Relaxed structures: ScTiSnN

Films of ScTiSnN were cut with (10-10) or (11-20) faces. Each has the bulk's composition, and bare surfaces. The in-plane lattice was held at the bulk's, and all atoms relaxed.

The (10-10) surface of ScTiSnN (P63mc), 13.7 Å film, relaxed in r2SCAN:
40
Lattice="3.2024 0 0 0 13.9903 0 0 0 25.8254" pbc="T T F"
Sn 0 2.891 6.226
Sc 0 6.275 6.483
Ti 0 11.642 6.73
N 1.601 12.729 7.241
N 1.601 5.702 7.674
Sn 0 9.148 7.669
Sc 0 0.029 8.073
Ti 0 4.739 8.685
Sn 1.601 2.446 9.005
Ti 1.601 11.679 9.161
Sc 1.601 7.08 9.332
N 0 12.844 10.003
N 0 5.92 10.327
Sc 1.601 0.061 10.893
Sn 1.601 9.517 11.019
Ti 1.601 4.818 11.26
Sn 0 2.538 11.948
Ti 0 11.805 11.868
Sc 0 7.099 12.136
N 1.601 12.909 12.765
N 1.601 5.913 13.061
Sc 0 0.104 13.69
Sn 0 9.533 13.877
Ti 0 4.81 13.957
Ti 1.601 11.813 14.566
Sn 1.601 2.522 14.807
Sc 1.601 7.056 14.932
N 0 12.915 15.498
N 0 5.849 15.822
Sc 1.601 0.085 16.494
Ti 1.601 4.684 16.665
Sn 1.601 9.441 16.82
Ti 0 11.734 17.14
Sc 0 7.024 17.752
Sn 0 2.152 18.157
N 1.601 12.697 18.151
N 1.601 5.734 18.585
Ti 0 4.647 19.096
Sc 0 13.27 19.343
Sn 0 9.886 19.6

The (10-10) surface of ScTiSnN (P63mc), 13.7 Å film, relaxed in PBEsol:
40
Lattice="3.1735 0 0 0 13.9192 0 0 0 25.8254" pbc="T T F"
Sn 0 2.72 6.34
Sc 0 6.609 6.578
Ti 0 11.59 6.776
N 1.587 12.656 7.331
N 1.587 5.749 7.602
Sn 0 9.222 7.976
Sc 0 -0.001 8.181
Ti 0 4.751 8.566
Sn 1.587 2.445 9.077
Ti 1.587 11.617 9.236
Sc 1.587 7.018 9.372
N 0 12.752 10.078
N 0 5.823 10.296
Sc 1.587 0.039 10.961
Sn 1.587 9.43 11.037
Ti 1.587 4.741 11.205
Ti 0 11.712 11.915
Sn 0 2.482 11.983
Sc 0 7.007 12.103
N 1.587 12.785 12.811
N 1.587 5.825 13.015
Sc 0 0.048 13.723
Sn 0 9.442 13.842
Ti 0 4.753 13.91
Ti 1.587 11.701 14.62
Sn 1.587 2.471 14.789
Sc 1.587 6.999 14.865
N 0 12.783 15.53
N 0 5.792 15.747
Sc 1.587 0.058 16.454
Ti 1.587 4.657 16.59
Sn 1.587 9.405 16.749
Ti 0 11.71 17.259
Sc 0 6.958 17.644
Sn 0 2.262 17.85
N 1.587 12.709 18.224
N 1.587 5.697 18.494
Ti 0 4.631 19.049
Sc 0 13.569 19.247
Sn 0 9.679 19.486

The (11-20) surface of ScTiSnN (P63mc), 7.9 Å film, relaxed in r2SCAN:
40
Lattice="13.9903 0 0 0 5.5467 0 0 0 19.3469" pbc="T T F"
Sn 9.489 0.675 6.305
Sn 2.494 4.872 6.305
Sc 13.871 1.1 6.419
Sc 6.876 4.446 6.419
Ti 4.742 1.052 6.729
N 5.773 2.704 6.694
N 12.768 2.843 6.694
Ti 11.737 4.494 6.729
Sn 2.403 1.952 7.889
Sn 9.398 3.595 7.889
N 12.839 0.067 8.047
N 5.844 5.48 8.047
Sc 7.081 1.761 8.07
Ti 11.705 1.901 8.1
Ti 4.71 3.645 8.1
Sc 0.086 3.786 8.07
Sn 9.469 0.797 9.673
Ti 4.728 0.946 9.673
Sc 0.02 0.981 9.673
N 5.834 2.744 9.673
N 12.829 2.803 9.673
Sc 7.015 4.566 9.673
Ti 11.724 4.601 9.673
Sn 2.474 4.749 9.673
Ti 11.705 1.901 11.247
Ti 4.71 3.645 11.247
N 12.839 0.067 11.3
Sc 7.081 1.761 11.277
Sc 0.086 3.786 11.277
N 5.844 5.48 11.3
Sn 2.403 1.952 11.458
Sn 9.398 3.595 11.458
Ti 4.742 1.052 12.618
Ti 11.737 4.494 12.618
N 5.773 2.704 12.653
N 12.768 2.843 12.653
Sc 13.871 1.1 12.928
Sc 6.876 4.446 12.928
Sn 9.489 0.675 13.042
Sn 2.494 4.872 13.042

The (11-20) surface of ScTiSnN (P63mc), 7.9 Å film, relaxed in PBEsol:
40
Lattice="13.9192 0 0 0 5.4966 0 0 0 19.3469" pbc="T T F"
Sn 9.443 0.703 6.353
Sn 2.483 4.793 6.353
Sc 13.81 1.084 6.462
Sc 6.85 4.412 6.462
N 5.734 2.686 6.706
N 12.694 2.81 6.706
Ti 4.71 1.044 6.76
Ti 11.67 4.452 6.76
Sn 2.392 1.933 7.924
Sn 9.352 3.563 7.924
N 12.772 0.063 8.066
Sc 7.035 1.751 8.085
Ti 11.655 1.867 8.123
Ti 4.696 3.63 8.123
Sc 0.076 3.745 8.085
N 5.812 5.433 8.066
Sn 9.418 0.803 9.673
Ti 4.716 0.93 9.673
Sc 0.028 0.97 9.673
N 5.803 2.718 9.673
N 12.762 2.778 9.673
Sc 6.988 4.527 9.673
Ti 11.675 4.567 9.673
Sn 2.459 4.694 9.673
Ti 11.655 1.867 11.224
Ti 4.696 3.63 11.224
N 12.772 0.063 11.281
Sc 7.035 1.751 11.262
Sc 0.076 3.745 11.262
N 5.812 5.433 11.281
Sn 2.392 1.933 11.423
Sn 9.352 3.563 11.423
Ti 4.71 1.044 12.587
N 5.734 2.686 12.641
N 12.694 2.81 12.641
Ti 11.67 4.452 12.587
Sc 13.81 1.084 12.885
Sc 6.85 4.412 12.885
Sn 9.443 0.703 12.994
Sn 2.483 4.793 12.994
